Relaxed structures: Y2Fe4Si3Ge

Biaxial strain was applied to Y2Fe4Si3Ge in the (001) plane. Positive strain is tensile. Indices refer to the conventional cell of the ordered crystal (Amm2). On the tetragonal axes of the simpler crystal in which Si and Ge aren't told apart, (001) is of the type {001}. The atoms and the rest of the lattice relaxed, so that the only stress is the imposed one.

Y2Fe4Si3Ge (Amm2), relaxed in r2SCAN:
{"group": "Amm2", "cell": {"a": 5.611, "b": 5.609, "c": 9.526}, "sites": [["Fe", "8f", 0.2538, 0.249, 0.7478], ["Ge", "2a", 0, 0, 0.3695], ["Si", "2a", 0, 0, 0.6422], ["Si", "2b", 0.5, 0, 0.1349], ["Si", "2b", 0.5, 0, 0.8613], ["Y", "2a", 0, 0, 0.9998], ["Y", "2b", 0.5, 0, 0.5013]]}

Y2Fe4Si3Ge (Amm2), relaxed in HSE06:
{"group": "Amm2", "cell": {"a": 5.646, "b": 5.646, "c": 9.328}, "sites": [["Fe", "8f", 0.2533, 0.2487, 0.7476], ["Ge", "2a", 0, 0, 0.3636], ["Si", "2a", 0, 0, 0.6478], ["Si", "2b", 0.5, 0, 0.143], ["Si", "2b", 0.5, 0, 0.853], ["Y", "2a", 0, 0, 0.0001], ["Y", "2b", 0.5, 0, 0.5022]]}

Y2Fe4Si3Ge (Amm2), -2.4% biaxial strain in the (001) plane, relaxed in r2SCAN:
{"group": "Amm2", "cell": {"a": 5.476, "b": 5.474, "c": 9.751}, "sites": [["Fe", "8f", 0.2538, 0.2495, 0.7523], ["Ge", "2a", 0, 0, 0.6267], ["Si", "2a", 0, 0, 0.3602], ["Si", "2b", 0.5, 0, 0.1363], ["Si", "2b", 0.5, 0, 0.869], ["Y", "2a", 0, 0, 0.0007], ["Y", "2b", 0.5, 0, 0.4981]]}

Y2Fe4Si3Ge (Amm2), -2.4% biaxial strain in the (001) plane, relaxed in PBEsol:
{"group": "Amm2", "cell": {"a": 5.423, "b": 5.421, "c": 9.778}, "sites": [["Fe", "8f", 0.254, 0.2483, 0.2478], ["Ge", "2a", 0, 0, 0.3764], ["Si", "2a", 0, 0, 0.6373], ["Si", "2b", 0.5, 0, 0.1266], ["Si", "2b", 0.5, 0, 0.867], ["Y", "2a", 0, 0, 0.9991], ["Y", "2b", 0.5, 0, 0.5023]]}

Y2Fe4Si3Ge (Amm2), -2.4% biaxial strain in the (001) plane, relaxed in HSE06:
{"group": "Amm2", "cell": {"a": 5.512, "b": 5.511, "c": 9.489}, "sites": [["Fe", "8f", 0.253, 0.2495, 0.7474], ["Ge", "2a", 0, 0, 0.3668], ["Si", "2a", 0, 0, 0.6457], ["Si", "2b", 0.5, 0, 0.1401], ["Si", "2b", 0.5, 0, 0.8551], ["Y", "2a", 0, 0, 0.9997], ["Y", "2b", 0.5, 0, 0.503]]}

Y2Fe4Si3Ge (Amm2), -1.2% biaxial strain in the (001) plane, relaxed in r2SCAN:
{"group": "Amm2", "cell": {"a": 5.544, "b": 5.541, "c": 9.632}, "sites": [["Fe", "8f", 0.2537, 0.25, 0.2477], ["Ge", "2a", 0, 0, 0.3715], ["Si", "2a", 0, 0, 0.6413], ["Si", "2b", 0.5, 0, 0.1329], ["Si", "2b", 0.5, 0, 0.8622], ["Y", "2a", 0, 0, 0.9995], ["Y", "2b", 0.5, 0, 0.5017]]}

Y2Fe4Si3Ge (Amm2), -1.2% biaxial strain in the (001) plane, relaxed in PBEsol:
{"group": "Amm2", "cell": {"a": 5.49, "b": 5.488, "c": 9.649}, "sites": [["Fe", "8f", 0.254, 0.2494, 0.7522], ["Ge", "2a", 0, 0, 0.6256], ["Si", "2a", 0, 0, 0.3615], ["Si", "2b", 0.5, 0, 0.1343], ["Si", "2b", 0.5, 0, 0.8711], ["Y", "2a", 0, 0, 0.0006], ["Y", "2b", 0.5, 0, 0.4982]]}

Y2Fe4Si3Ge (Amm2), -1.2% biaxial strain in the (001) plane, relaxed in HSE06:
{"group": "Amm2", "cell": {"a": 5.579, "b": 5.578, "c": 9.4}, "sites": [["Fe", "8f", 0.253, 0.2489, 0.7475], ["Ge", "2a", 0, 0, 0.365], ["Si", "2a", 0, 0, 0.6466], ["Si", "2b", 0.5, 0, 0.1419], ["Si", "2b", 0.5, 0, 0.8539], ["Y", "2a", 0, 0, 0.0001], ["Y", "2b", 0.5, 0, 0.5025]]}

Y2Fe4Si3Ge (Amm2), +1.2% biaxial strain in the (001) plane, relaxed in r2SCAN:
{"group": "Amm2", "cell": {"a": 5.678, "b": 5.676, "c": 9.433}, "sites": [["Fe", "8f", 0.2538, 0.2486, 0.7478], ["Ge", "2a", 0, 0, 0.3679], ["Si", "2a", 0, 0, 0.6433], ["Si", "2b", 0.5, 0, 0.1364], ["Si", "2b", 0.5, 0, 0.8601], ["Y", "2a", 0, 0, 0.9999], ["Y", "2b", 0.5, 0, 0.5012]]}

Y2Fe4Si3Ge (Amm2), +1.2% biaxial strain in the (001) plane, relaxed in PBEsol:
{"group": "Amm2", "cell": {"a": 5.623, "b": 5.621, "c": 9.424}, "sites": [["Fe", "8f", 0.2539, 0.2492, 0.7479], ["Ge", "2a", 0, 0, 0.3704], ["Si", "2a", 0, 0, 0.6412], ["Si", "2b", 0.5, 0, 0.1332], ["Si", "2b", 0.5, 0, 0.8629], ["Y", "2a", 0, 0, 0.9998], ["Y", "2b", 0.5, 0, 0.501]]}

Y2Fe4Si3Ge (Amm2), +1.2% biaxial strain in the (001) plane, relaxed in HSE06:
{"group": "Amm2", "cell": {"a": 5.715, "b": 5.714, "c": 9.261}, "sites": [["Fe", "8f", 0.2535, 0.2483, 0.7476], ["Ge", "2a", 0, 0, 0.3624], ["Si", "2a", 0, 0, 0.6487], ["Si", "2b", 0.5, 0, 0.1441], ["Si", "2b", 0.5, 0, 0.8522], ["Y", "2a", 0, 0, 0.0001], ["Y", "2b", 0.5, 0, 0.502]]}

Y2Fe4Si3Ge (Amm2), +2.4% biaxial strain in the (001) plane, relaxed in r2SCAN:
{"group": "Amm2", "cell": {"a": 5.746, "b": 5.743, "c": 9.351}, "sites": [["Fe", "8f", 0.2539, 0.2482, 0.7478], ["Ge", "2a", 0, 0, 0.3664], ["Si", "2a", 0, 0, 0.6443], ["Si", "2b", 0.5, 0, 0.1378], ["Si", "2b", 0.5, 0, 0.8592], ["Y", "2a", 0, 0, 0], ["Y", "2b", 0.5, 0, 0.501]]}

Y2Fe4Si3Ge (Amm2), +2.4% biaxial strain in the (001) plane, relaxed in PBEsol:
{"group": "Amm2", "cell": {"a": 5.69, "b": 5.688, "c": 9.33}, "sites": [["Fe", "8f", 0.254, 0.2487, 0.7479], ["Ge", "2a", 0, 0, 0.3686], ["Si", "2a", 0, 0, 0.6425], ["Si", "2b", 0.5, 0, 0.1349], ["Si", "2b", 0.5, 0, 0.8618], ["Y", "2a", 0, 0, 0.9999], ["Y", "2b", 0.5, 0, 0.5007]]}

Y2Fe4Si3Ge (Amm2), +2.4% biaxial strain in the (001) plane, relaxed in HSE06:
{"group": "Amm2", "cell": {"a": 5.783, "b": 5.782, "c": 9.198}, "sites": [["Fe", "8f", 0.2537, 0.2479, 0.7477], ["Ge", "2a", 0, 0, 0.3612], ["Si", "2a", 0, 0, 0.6493], ["Si", "2b", 0.5, 0, 0.1451], ["Si", "2b", 0.5, 0, 0.8517], ["Y", "2a", 0, 0, 0.0001], ["Y", "2b", 0.5, 0, 0.5017]]}

Y2Fe4Si3Ge (Amm2), +2.4% biaxial strain in the (001) plane, other dimensions held, relaxed in r2SCAN:
{"group": "Amm2", "cell": {"a": 5.746, "b": 5.743, "c": 9.526}, "sites": [["Fe", "8f", 0.2538, 0.2483, 0.7478], ["Ge", "2a", 0, 0, 0.3659], ["Si", "2a", 0, 0, 0.6448], ["Si", "2b", 0.5, 0, 0.1386], ["Si", "2b", 0.5, 0, 0.8581], ["Y", "2a", 0, 0, 0], ["Y", "2b", 0.5, 0, 0.5015]]}

Y2Fe4Si3Ge (Amm2), +2.4% biaxial strain in the (001) plane, other dimensions held, relaxed in PBEsol:
{"group": "Amm2", "cell": {"a": 5.69, "b": 5.688, "c": 9.531}, "sites": [["Fe", "8f", 0.2539, 0.2488, 0.7478], ["Ge", "2a", 0, 0, 0.3685], ["Si", "2a", 0, 0, 0.6427], ["Si", "2b", 0.5, 0, 0.1353], ["Si", "2b", 0.5, 0, 0.8612], ["Y", "2a", 0, 0, 0], ["Y", "2b", 0.5, 0, 0.5012]]}

Y2Fe4Si3Ge (Amm2), +2.4% biaxial strain in the (001) plane, other dimensions held, relaxed in HSE06:
{"group": "Amm2", "cell": {"a": 5.783, "b": 5.782, "c": 9.326}, "sites": [["Fe", "8f", 0.2537, 0.2478, 0.7476], ["Ge", "2a", 0, 0, 0.3603], ["Si", "2a", 0, 0, 0.6499], ["Si", "2b", 0.5, 0, 0.1466], ["Si", "2b", 0.5, 0, 0.8503], ["Y", "2a", 0, 0, 0.0002], ["Y", "2b", 0.5, 0, 0.5021]]}
